Relaxed structures: KFeTe2

Biaxial strain was applied to KFeTe2 in the (010) plane. Positive strain is tensile. The atoms and the rest of the lattice relaxed, so that the only stress is the imposed one.

KFeTe2 (C2/c), -1.5% biaxial strain in the (010) plane, spin-polarized, relaxed in PBE:
{"group": "C2/c", "cell": {"a": 7.684, "b": 12.843, "c": 5.843, "beta": 113.03}, "sites": [["Fe", "4e", 0, 0.0019, 0.25], ["K", "4e", 0, 0.3681, 0.75], ["Te", "8f", 0.2034, 0.1168, 0.6068]]}

KFeTe2 (C2/c), +1.5% biaxial strain in the (010) plane, spin-polarized, relaxed in PBE:
{"group": "C2/c", "cell": {"a": 7.918, "b": 12.577, "c": 6.021, "beta": 113.03}, "sites": [["Fe", "4e", 0, 0.0023, 0.25], ["K", "4e", 0, 0.3678, 0.75], ["Te", "8f", 0.2001, 0.1163, 0.6057]]}

KFeTe2 (C2/c), +3% biaxial strain in the (010) plane, spin-polarized, relaxed in PBE:
{"group": "C2/c", "cell": {"a": 8.035, "b": 12.443, "c": 6.11, "beta": 113.03}, "sites": [["Fe", "4e", 0, 0.0027, 0.25], ["K", "4e", 0, 0.3677, 0.75], ["Te", "8f", 0.198, 0.1162, 0.6051]]}

KFeTe2 (C2/c), +3% biaxial strain in the (010) plane, other dimensions held, spin-polarized, relaxed in PBE:
{"group": "C2/c", "cell": {"a": 8.035, "b": 12.702, "c": 6.11, "beta": 113.03}, "sites": [["Fe", "4e", 0, 0.0022, 0.25], ["K", "4e", 0, 0.3676, 0.75], ["Te", "8f", 0.1972, 0.1146, 0.6042]]}
